Ti3Pt4Bi4 (I-42m)

The starting structure is a calculated one from the Open Quantum Materials Database.

How was it computed?
We optimised the atoms and lattice with plane-wave HSE06 in VASP, keeping the symmetry. We then ran G0W0@HSE06 (VASP) on the result. For comparison we relaxed it with r2SCAN (VASP) and the machine-learned potential PET-OMAD-S.

Computing times, on virtual CPUs of a shared Intel Xeon server
Method | k-points | One run
HSE06 (VASP) | 2×2×2 | not given
r2SCAN (VASP) | 5×5×5 | not given
GLLB-SC (GPAW) | 5×5×5 | 5 min on 2 CPUs
TASK (GPAW) | 5×5×5 | 4.9 min on 4 CPUs
SCAN0 (VASP) | 3×3×3 | not given
G0W0@HSE06 (VASP) | 2×2×2 | not given
evGW0@r2SCAN (VASP) | 2×2×2 | not given
PET-OMAD-S | n/a | under 1 s on 1 CPU
One run is the wall time to compute the 11-atom cell from scratch, at fixed geometry with those k-points, plus any analysis of its bands, orbitals and charges, which differs between methods. Semilocal runs correct the energies, forces and stresses of HSE06 (VASP) for a coarse k-mesh, and a single run's time leaves them out.

The G0W0@HSE06 gap is rough, as its basis and k-mesh aren't fully converged. Spin-orbit coupling is left out of the properties listed below, though the crystal holds Bi and Pt. The HSE06 k-mesh is coarse, which can put its gap about 0.1 eV off.

Where are the atoms?
The crystal is tetragonal, I-42m (No. 121), with a = 6.330 Å, c = 12.347 Å. Its sites are Ti 2a (0, 0, 0), 4d (0, 1/2, 1/4); Pt 8i (0.274, 0.274, 0.3685); Bi 4c (0, 1/2, 0), 4e (0, 0, 0.2767).

What does the calculation predict?
Property | Method and value
Band gap (eV) | HSE06 gives 0.83, G0W0@HSE06 gives 0.71, r2SCAN gives 0.48
Formation energy (eV/atom) | HSE06 gives −0.674, r2SCAN gives −0.600, PET-OMAD-S gives −0.486
Volume per atom (Å³) | HSE06 gives 22.49, r2SCAN gives 22.88, PET-OMAD-S gives 22.50
Bulk modulus (GPa) | PET-OMAD-S gives 110
Harmonic-mean electron mass (m_e) | r2SCAN gives 0.414
Harmonic-mean hole mass (m_e) | r2SCAN gives 0.58
Highest TO phonon at Γ (cm⁻¹) | PET-OMAD-S gives 245

In HSE06 the gap is indirect. The self-consistent evGW0@r2SCAN in the program VASP gives a band gap of 0.64 eV. SCAN0 typically makes a semiconductor's gap 0.7 eV too wide. The hybrid SCAN0 in the program VASP disagrees on the band gap, giving 1.65 eV.

What is known of its stability?
At 0 K, PBEsol in the program VASP finds no imaginary vibration at the zone centre.